Relaxed structures: BiTaC2

In BiTaC2, every Bi atom was replaced by P or Sb. Each began in the structure of BiTaC2, and the atoms and the lattice relaxed within its symmetry.

BiTaC2 (P3m1), unstable to distortion according to a learned potential, relaxed in PBE (VASP):
{"group": "P3m1", "cell": {"a": 3.638, "c": 12.737}, "sites": [["Bi", "1b", "1/3", "2/3", 0.9705], ["Bi", "1c", "2/3", "1/3", 0.6972], ["C", "1a", 0, 0, 0.2305], ["C", "1b", "1/3", "2/3", 0.7809], ["C", "1c", "2/3", "1/3", 0.052], ["C", "1c", "2/3", "1/3", 0.408], ["Ta", "1a", 0, 0, 0.3946], ["Ta", "1c", "2/3", "1/3", 0.2183]]}
